Crystal record: MgTb2Mn2 (P4/mbm)

The starting structure is that of MgNd2Ni2 (P4/mbm), with Nd replaced by Tb, and Ni replaced by Mn.

Method
VASP relaxed the atoms and the lattice in PBE, with PBE PAW potentials (Mg, Mn_pv, Tb_3), a 520 eV cutoff, Gaussian smearing of 0.1 eV and 4×4×7 k-points along the computed cell's own vectors. The spins are collinear and spin–orbit coupling is left out, so no moment has an orbital part. An atom's moment is the part within a sphere round it, so the atoms' moments needn't add up to the cell's. In a test, such moments on V to Ni lay typically 0.2 to 0.4 μB from measured ordered moments. In a test, a search of spin orders like the one below ended with antiparallel spins for three in four known antiferromagnets, and with parallel ones for seven in eight ferromagnets.

Computing times, on virtual CPUs of a shared Intel Xeon server
Method | k-points | Work | Runs | Total CPU time
PBE (VASP) | 4×4×7 | 1 cell of 10 atoms, relaxed | 8 | 6.2 h
A total includes any relaxation, mostly from another method's geometry, and further runs for band edges, spin states, other properties or references, whose cells and meshes can differ.

The 4f electrons of Tb are frozen in the core, as in Tb³⁺, so no computed moment includes theirs. By Hund's rules the free ion has 9 μB, from spin and orbit together, and a crystal's field can lower that. The PBE formation energy is against the pure elements, each relaxed by the same method, and has no fitted corrections. In a test on known compounds, such values lay typically 0.05 eV per atom from measured enthalpies, and over 0.18 in one case of ten.

Structure
The crystal is tetragonal (P4/mbm). Its 10-atom cell in extended XYZ format, in Å:
10
Lattice="7.6045 0 0 0 7.6045 0 0 0 3.8994" pbc="T T T"
Mg 3.802 3.802 0
Mg 0 0 0
Mn 4.708 0.906 0
Mn 6.699 4.708 0
Mn 2.896 6.699 0
Mn 0.906 2.896 0
Tb 6.315 2.512 1.95
Tb 5.092 6.315 1.95
Tb 2.512 1.29 1.95
Tb 1.29 5.092 1.95

Spin moments in μB, without the 4f electrons of Tb, in the same order of atoms:
PBE: −0.04 −0.04 3.08 3.08 3.08 3.08 −0.36 −0.36 −0.36 −0.36

Results
Property | Method and value
Net spin moment of the 10-atom cell, without the 4f electrons of Tb | PBE gives 10.34 μB
Formation energy | PBE gives 0.125 eV/atom
Volume | PBE gives 22.55 Å³ per atom

In PBE the state given has antiparallel spins that don't cancel, and no gap or one of under 0.1 eV. Its spins started with sizes of 4 μB on Mn. The crystal was first relaxed from a start with parallel spins, and two other patterns of signs were then tried at that geometry. The first state is the one given. The nearest other had antiparallel spins that cancel, and lay 60 meV per atom of Mn above it. An order that wasn't tried may lie lower. The relaxation kept the symmetry of the atoms and their starting spins. Any distortions of under 0.02 Å were then averaged out.

As the formation energy is positive, the crystal is unstable against its elements in this method.